Relaxed structures: Al4PAsSb2

Films of Al4PAsSb2 with (010) faces were cut to different thicknesses. Each has the bulk's composition, and bare surfaces. Indices refer to the conventional cell of the ordered crystal (Cm). The in-plane lattice was held at the bulk's, and all atoms relaxed.

Al4PAsSb2 (Cm), relaxed in HSE06 (VASP):
{"group": "Cm", "cell": {"a": 13.726, "b": 4.146, "c": 7.196, "beta": 100.05}, "sites": [["Al", "2a", 0.01, 0, 0.9879], ["Al", "2a", 0.2391, 0.5, 0.2234], ["Al", "2a", 0.2572, 0, 0.7737], ["Al", "2a", 0.4933, 0, 0.5161], ["As", "2a", 0.4409, 0, 0.8242], ["P", "2a", 0.1865, 0, 0.056], ["Sb", "2a", 0.1888, 0.5, 0.5656], ["Sb", "2a", 0.4344, 0.5, 0.3031]]}

Al4PAsSb2 (Cm), relaxed in r2SCAN (VASP):
{"group": "Cm", "cell": {"a": 13.743, "b": 4.152, "c": 7.206, "beta": 100.06}, "sites": [["Al", "2a", 0.01, 0, 0.9878], ["Al", "2a", 0.2389, 0.5, 0.2229], ["Al", "2a", 0.2574, 0, 0.7741], ["Al", "2a", 0.4932, 0, 0.5165], ["As", "2a", 0.441, 0, 0.8245], ["P", "2a", 0.1864, 0, 0.0557], ["Sb", "2a", 0.1889, 0.5, 0.5656], ["Sb", "2a", 0.4343, 0.5, 0.303]]}

The (010) surface of Al4PAsSb2 (Cm), 4.1 Å film, relaxed in HSE06 (VASP):
16
Lattice="7.1974 0.0045 0 -2.3927 13.5135 0 0 0 15.0747" pbc="T T F"
Sb 3.832 7.642 6.035
Sb 1.372 11.199 5.988
As 1.354 1.06 6.435
P 6.227 4.306 6.641
Al 3.491 10.049 7.083
Al 5.88 6.516 7.29
Al 0.946 13.47 7.283
Al 0.917 3.218 7.48
Al -0.279 9.974 7.595
Al 2.143 6.713 7.792
Al 4.684 13.273 7.785
Al 4.688 3.292 7.992
P 5.031 11.063 8.434
As 0.158 7.817 8.639
Sb 5.028 0.885 9.04
Sb 2.569 4.442 9.086

The (010) surface of Al4PAsSb2 (Cm), 4.1 Å film, relaxed in PBEsol (VASP):
16
Lattice="7.1893 -0.0015 0 -2.4011 13.5065 0 0 0 15.0747" pbc="T T F"
Sb 3.837 7.653 6.029
Sb 1.367 11.187 5.997
As 1.355 1.054 6.395
P 6.226 4.308 6.589
Al 3.476 10.04 7.132
Al 5.864 6.501 7.31
Al 0.924 13.457 7.303
Al 0.898 3.202 7.476
Al -0.303 9.955 7.599
Al 2.125 6.704 7.772
Al 4.663 13.254 7.764
Al 4.677 3.286 7.943
P 5.025 11.061 8.486
As 0.154 7.807 8.68
Sb 5.037 0.9 9.045
Sb 2.568 4.434 9.077

The (010) surface of Al4PAsSb2 (Cm), 4.1 Å film, relaxed in r2SCAN (VASP):
16
Lattice="7.2052 0.0022 0 -2.3996 13.5272 0 0 0 15.0747" pbc="T T F"
Sb 3.831 7.64 6.026
Sb 1.371 11.214 5.977
As 1.355 1.065 6.45
P 6.233 4.305 6.661
Al 3.493 10.055 7.066
Al 5.884 6.52 7.286
Al 0.943 13.484 7.281
Al 0.918 3.222 7.489
Al -0.281 9.986 7.585
Al 2.143 6.72 7.794
Al 4.684 13.283 7.789
Al 4.693 3.291 8.009
P 5.033 11.069 8.413
As 0.155 7.829 8.625
Sb 5.031 0.877 9.049
Sb 2.571 4.45 9.098

The (010) surface of Al4PAsSb2 (Cm), 6.2 Å film, relaxed in HSE06 (VASP):
24
Lattice="7.1974 0.0045 0 -2.3927 13.5135 0 0 0 17.1485" pbc="T T F"
Sb 3.718 7.608 6.147
Sb 1.121 10.922 6.176
As 1.022 0.818 6.347
P 6.114 4.264 6.453
Al 0.916 3.179 6.929
Al 0.813 13.445 6.861
Al 6.002 6.532 6.951
Al 3.528 10.108 6.954
Al 0.209 0.007 8.574
Sb 4.926 0.99 8.574
Al 5.209 3.654 8.574
Sb 2.623 4.372 8.574
Al 2.614 7.044 8.574
As 0.205 7.723 8.574
Al 0.039 10.23 8.574
P 4.963 11.092 8.574
Al 0.916 3.179 10.22
Al 6.003 6.532 10.198
Al 3.528 10.108 10.195
Al 0.814 13.445 10.288
P 6.115 4.264 10.695
As 1.022 0.818 10.801
Sb 3.719 7.608 11.002
Sb 1.121 10.921 10.972

The (010) surface of Al4PAsSb2 (Cm), 6.2 Å film, relaxed in PBEsol (VASP):
24
Lattice="7.1893 -0.0015 0 -2.4011 13.5065 0 0 0 17.1485" pbc="T T F"
Sb 3.703 7.59 6.131
Sb 1.1 10.904 6.164
As 0.998 0.807 6.329
P 6.104 4.254 6.429
Al 0.784 13.428 6.883
Al 0.909 3.168 6.952
Al 5.988 6.52 6.965
Al 3.506 10.089 6.969
Al 0.225 0.009 8.574
Sb 4.929 0.999 8.574
Al 5.24 3.673 8.574
Sb 2.64 4.379 8.575
Al 2.629 7.064 8.575
As 0.212 7.732 8.574
Al 0.039 10.239 8.573
P 4.956 11.084 8.574
Al 0.908 3.168 10.197
Al 5.988 6.52 10.184
Al 3.507 10.089 10.179
Al 0.784 13.428 10.265
P 6.104 4.254 10.719
As 0.997 0.807 10.82
Sb 3.704 7.591 11.019
Sb 1.1 10.903 10.983

The (010) surface of Al4PAsSb2 (Cm), 6.2 Å film, relaxed in r2SCAN (VASP):
24
Lattice="7.2052 0.0022 0 -2.3996 13.5272 0 0 0 17.1485" pbc="T T F"
Sb 3.724 7.615 6.14
Sb 1.117 10.931 6.169
As 1.018 0.819 6.347
P 6.127 4.269 6.455
Al 0.915 3.179 6.922
Al 6.012 6.538 6.944
Al 3.531 10.12 6.945
Al 0.803 13.458 6.85
Al 0.205 0.004 8.574
Sb 4.924 0.987 8.574
Al 5.22 3.656 8.574
Sb 2.628 4.372 8.575
Al 2.614 7.05 8.574
As 0.203 7.73 8.574
Al 0.031 10.238 8.574
P 4.963 11.1 8.574
Al 0.915 3.179 10.226
Al 6.012 6.537 10.205
Al 3.532 10.12 10.203
Al 0.803 13.458 10.298
P 6.127 4.269 10.693
As 1.018 0.818 10.802
Sb 3.724 7.615 11.009
Sb 1.117 10.931 10.979

The (010) surface of Al4PAsSb2 (Cm), 8.3 Å film, relaxed in HSE06 (VASP):
32
Lattice="7.1974 0.0045 0 -2.3927 13.5135 0 0 0 19.2224" pbc="T T F"
Sb 3.689 7.634 6.08
Sb 1.159 10.937 6.127
As 1.064 0.798 6.33
P 6.066 4.243 6.503
Al 0.845 3.12 7.029
Al 0.826 13.419 6.958
Al 5.867 6.49 7.07
Al 3.48 10.069 7.084
Al 2.436 6.952 8.352
Al -0.015 10.169 8.414
Al 5.097 3.595 8.541
Al -2.173 13.48 8.491
Sb 4.94 0.948 8.649
Sb 2.519 4.313 8.63
As 0.084 7.675 8.642
P 4.961 11.076 8.626
As 1.281 0.919 10.581
P 6.157 4.32 10.596
Sb 3.744 7.705 10.573
Sb 1.323 11.07 10.592
Al -0.977 6.724 10.731
Al 3.901 10.352 10.681
Al 1.181 3.412 10.809
Al 3.632 0.195 10.87
Al 4.677 3.312 12.138
Al -0.351 9.876 12.193
Al 4.671 13.247 12.152
Al 2.022 6.663 12.265
P 4.87 11 12.719
As -0.133 7.555 12.892
Sb 4.886 0.877 13.143
Sb 2.356 4.18 13.095

The (010) surface of Al4PAsSb2 (Cm), 8.3 Å film, relaxed in PBEsol (VASP):
32
Lattice="7.1893 -0.0015 0 -2.4011 13.5065 0 0 0 19.2224" pbc="T T F"
Sb 3.681 7.629 6.058
Sb 1.146 10.916 6.126
As 1.048 0.786 6.303
P 6.053 4.237 6.47
Al 0.827 3.105 7.046
Al 0.796 13.397 6.987
Al 5.844 6.475 7.094
Al 3.456 10.044 7.127
Al 2.436 6.961 8.339
Al -0.018 10.169 8.423
Al 5.104 3.601 8.524
Al -2.17 13.474 8.483
Sb 2.523 4.317 8.624
P 4.954 11.07 8.645
Sb 4.942 0.949 8.656
As 0.083 7.678 8.657
As 1.284 0.925 10.566
P 6.155 4.317 10.577
Sb 3.742 7.703 10.567
Sb 1.322 11.07 10.598
Al -0.969 6.721 10.739
Al 3.904 10.354 10.699
Al 1.183 3.416 10.799
Al 3.637 0.208 10.884
Al 4.657 3.291 12.095
Al 4.643 13.229 12.128
Al 1.996 6.644 12.236
Al -0.373 9.858 12.176
P 4.852 10.99 12.752
As -0.153 7.539 12.919
Sb 2.347 4.163 13.097
Sb 4.881 0.875 13.164

The (010) surface of Al4PAsSb2 (Cm), 8.3 Å film, relaxed in r2SCAN (VASP):
32
Lattice="7.2052 0.0022 0 -2.3996 13.5272 0 0 0 19.2224" pbc="T T F"
Sb 3.692 7.637 6.077
Sb 1.155 10.944 6.127
As 1.059 0.798 6.329
P 6.077 4.249 6.502
Al 0.818 13.435 6.937
Al 0.845 3.123 7.01
Al 5.88 6.496 7.056
Al 3.489 10.081 7.069
Al 2.434 6.961 8.358
Al -0.021 10.177 8.423
Al 5.105 3.598 8.536
Al -2.181 13.491 8.492
Sb 4.942 0.946 8.633
Sb 2.521 4.315 8.615
As 0.079 7.681 8.638
P 4.961 11.084 8.625
As 1.279 0.918 10.584
P 6.161 4.32 10.597
Sb 3.742 7.71 10.589
Sb 1.321 11.079 10.608
Al -0.981 6.727 10.731
Al 3.905 10.362 10.686
Al 1.179 3.413 10.8
Al 3.634 0.197 10.864
Al 4.689 3.318 12.153
Al -0.355 9.886 12.212
Al 4.681 13.26 12.166
Al 2.018 6.672 12.285
P 4.877 11.012 12.72
As -0.141 7.562 12.893
Sb 4.892 0.873 13.146
Sb 2.354 4.18 13.096

The (010) surface of Al4PAsSb2 (Cm), 10.4 Å film, relaxed in HSE06 (VASP):
40
Lattice="7.1974 0.0045 0 -2.3927 13.5135 0 0 0 21.2963" pbc="T T F"
Sb 3.685 7.623 6.114
Sb 1.127 10.903 6.149
As 0.993 0.765 6.365
P 6.036 4.222 6.54
Al 0.774 13.399 6.906
Al 0.821 3.101 7.004
Al 5.872 6.473 7.064
Al 3.459 10.06 7.097
Al 2.465 6.955 8.414
Sb 4.897 0.947 8.549
Sb 2.525 4.31 8.548
Al -0.031 10.15 8.452
Al -2.235 13.461 8.542
Al 5.087 3.588 8.601
As 0.108 7.668 8.605
P 4.942 11.065 8.643
Al 3.497 0.128 10.648
As 1.15 0.87 10.648
Al 1.148 3.376 10.648
P 6.143 4.315 10.648
Al -0.936 6.717 10.648
Sb 3.756 7.676 10.648
Al 3.859 10.331 10.648
Sb 1.242 10.994 10.648
Sb 4.897 0.947 12.748
Al 5.087 3.588 12.695
Sb 2.525 4.31 12.748
As 0.108 7.668 12.692
P 4.942 11.065 12.654
Al -0.031 10.15 12.844
Al -2.235 13.461 12.754
Al 2.465 6.955 12.883
Al 5.872 6.473 14.232
Al 3.459 10.06 14.199
Al 0.821 3.101 14.293
Al 0.774 13.399 14.39
P 6.036 4.222 14.757
As 0.993 0.765 14.932
Sb 1.127 10.903 15.147
Sb 3.685 7.623 15.182

The (010) surface of Al4PAsSb2 (Cm), 10.4 Å film, relaxed in PBEsol (VASP):
40
Lattice="7.1893 -0.0015 0 -2.4011 13.5065 0 0 0 21.2963" pbc="T T F"
Sb 3.671 7.612 6.094
Sb 1.115 10.884 6.137
As 0.971 0.751 6.343
P 6.017 4.207 6.519
Al 0.742 13.376 6.931
Al 0.802 3.082 7.031
Al 5.846 6.454 7.083
Al 3.435 10.036 7.126
Al 2.466 6.964 8.406
Al -0.033 10.152 8.448
Sb 4.897 0.949 8.545
Sb 2.529 4.314 8.543
Al -2.235 13.456 8.539
Al 5.094 3.595 8.6
As 0.106 7.672 8.603
P 4.937 11.058 8.645
Al 3.492 0.132 10.648
As 1.143 0.876 10.648
Al 1.15 3.38 10.648
P 6.14 4.315 10.648
Al -0.928 6.717 10.648
Sb 3.753 7.668 10.648
Al 3.858 10.327 10.648
Sb 1.24 10.986 10.648
Al 5.094 3.595 12.696
As 0.106 7.672 12.693
P 4.937 11.058 12.652
Sb 4.897 0.949 12.751
Sb 2.529 4.314 12.753
Al -0.033 10.151 12.848
Al -2.235 13.456 12.757
Al 2.466 6.964 12.89
Al 5.846 6.454 14.213
Al 3.435 10.036 14.17
Al 0.802 3.082 14.266
Al 0.742 13.376 14.365
P 6.017 4.207 14.778
As 0.972 0.751 14.953
Sb 3.671 7.612 15.202
Sb 1.115 10.884 15.159

The (010) surface of Al4PAsSb2 (Cm), 10.4 Å film, relaxed in r2SCAN (VASP):
40
Lattice="7.2052 0.0022 0 -2.3996 13.5272 0 0 0 21.2963" pbc="T T F"
Sb 3.692 7.627 6.104
Sb 1.122 10.912 6.14
As 0.991 0.765 6.364
P 6.05 4.227 6.541
Al 0.765 13.412 6.893
Al 0.822 3.101 6.993
Al 5.885 6.479 7.052
Al 3.464 10.071 7.08
Al 2.465 6.964 8.411
Sb 4.897 0.946 8.542
Sb 2.529 4.312 8.542
Al -0.04 10.159 8.45
Al -2.245 13.473 8.542
Al 5.096 3.592 8.598
As 0.106 7.676 8.601
P 4.939 11.073 8.638
Al 3.495 0.129 10.648
As 1.147 0.87 10.648
Al 1.148 3.376 10.648
P 6.152 4.318 10.648
Al -0.936 6.722 10.648
Sb 3.759 7.682 10.648
Al 3.858 10.342 10.648
Sb 1.237 11.005 10.648
Al 5.096 3.592 12.698
As 0.106 7.676 12.696
P 4.939 11.073 12.658
Sb 4.897 0.946 12.754
Sb 2.529 4.312 12.755
Al -0.04 10.159 12.846
Al -2.245 13.473 12.755
Al 2.465 6.964 12.886
Al 5.885 6.479 14.244
Al 3.464 10.071 14.216
Al 0.822 3.101 14.303
Al 0.765 13.412 14.403
P 6.05 4.227 14.755
As 0.991 0.765 14.932
Sb 3.692 7.627 15.193
Sb 1.122 10.912 15.156
